Ti2TaGe3 (P2/c)

This crystal was built from Ti2SiGe3 (P2/c; itself made from TiGe2 by substitution) by replacing Si by Ta.

Method
Structure relaxed by PBEsol in the program VASP. Relaxed separately: the machine-learned potential PET-OMat-S and LAK (VASP).

Computing times, on virtual CPUs of a shared server
Method | k-points | Work | Runs | Total CPU time
PBEsol (VASP) | 7×4×7 | 3 cells of 12 atoms, relaxed | 27 | 7.9 h
LAK (VASP) | 7×4×7 | 3 cells of 12 atoms, relaxed | 15 | 6.1 h
PET-OMat-S | n/a | 3 cells of 12 atoms, relaxed, some with phonons | 134 | 0.8 min
This crystal was computed as one of a series. A total includes any relaxation, mostly from another method's geometry, and further runs for band edges, spin states, other properties or references, whose cells and meshes can differ.

A machine-learned potential finds that this structure, once disturbed, distorts and gains at least 32 meV per atom. The density of states is a broadened average over interpolated bands, and can be 20% or more from the value at the Fermi level itself.

Structure
Monoclinic, P2/c (No. 13), with a = 5.132 Å, b = 8.468 Å, c = 5.097 Å, β = 118.4°
Ta 2e (0, 0.572, 1/4)
Ti 2f (1/2, 0.361, 1/4), 2e (0, 0.098, 3/4)
Ge 2f (1/2, 0.676, 1/4), 2e (0, 0.242, 1/4), 2f (1/2, 0.036, 1/4)

Stability
At 0 K, PET-OMat-S finds a vibration that is very soft or unstable.

Properties
Method | Formation energy (eV/atom) | Volume per atom (Å³) | Density of states within 0.4 eV of E_F (states/eV per atom)
PBEsol | −0.313 | 16.25 | 0.60
PET-OMat-S | −0.255 | 16.90 | n/a
LAK | n/a | 17.38 | 0.51

It has no band gap in PBEsol, and the states at the Fermi level are mainly Ti d and Ta d. Local-orbital BLYP in the program SIESTA disagrees on the formation energy, giving −0.089 eV/atom.